Tm2Fe17B3 (R-3m)

The starting structure is that of Ho2Fe17C3 (R-3m), with Ho replaced by Tm, and C replaced by B.

VASP relaxed the atoms and the lattice in PBE, with PBE PAW potentials (B, Fe_pv, Tm_3), a 520 eV cutoff, Gaussian smearing of 0.1 eV and 4×4×4 k-points along the computed cell's own vectors. The spins are collinear and spin–orbit coupling is left out, so no moment has an orbital part. An atom's moment is the part within a sphere round it, so the atoms' moments needn't add up to the cell's. In a test, such moments on V to Ni lay typically 0.2 to 0.4 μB from measured ordered moments.

Computing times, on virtual CPUs of a shared Intel Xeon server
Method | k-points | Work | Runs | Total CPU time
PBE (VASP) | 4×4×4 | 1 cell of 22 atoms, relaxed | 2 | 98 min
A total includes any relaxation, mostly from another method's geometry, and further runs for band edges, spin states, other properties or references, whose cells and meshes can differ.

The 4f electrons of Tm are frozen in the core, as in Tm³⁺, so no computed moment includes theirs. By Hund's rules the free ion has 7 μB, from spin and orbit together, and a crystal's field can lower that. The PBE formation energy is against the pure elements, each relaxed by the same method, and has no fitted corrections. In a test on known compounds, such values lay typically 0.05 eV per atom from measured enthalpies, and over 0.18 in one case of ten. It doesn't show whether the crystal is stable against other compounds.

The crystal is trigonal, R-3m (No. 166, hexagonal axes), with a = 8.666 Å, c = 12.498 Å. These and the sites are of the conventional cell, and the computed one has 22 atoms.

Element | Site | Position | Spin moment in PBE, without the 4f electrons of Tm (μB)
B | 9e | 0, 1/2, 0 | −0.16
Fe | 9d | 0, 1/2, 1/2 | 2.46
Fe | 18f | 0, 0.2790, 0 | 1.76
Fe | 18h | 0.5029, 0.0059, 0.1571 | 2.19
Fe | 6c | 0, 0, 0.0962 | 2.62
Tm | 6c | 0, 0, 0.3429 | −0.42

Net spin moment of the 22-atom cell, without the 4f electrons of Tm: PBE gives 34.30 μB
Formation energy: PBE gives −0.095 eV/atom
Volume: PBE gives 12.32 Å³ per atom

In PBE the state given has antiparallel spins that don't cancel, and no gap or one of under 0.1 eV. Its spins started with sizes of 3 μB on Fe. The crystal was relaxed from a start with parallel spins. No other order was tried, so the true one is left open. The relaxation kept the symmetry of the atoms and their starting spins. Any distortions of under 0.02 Å were then averaged out.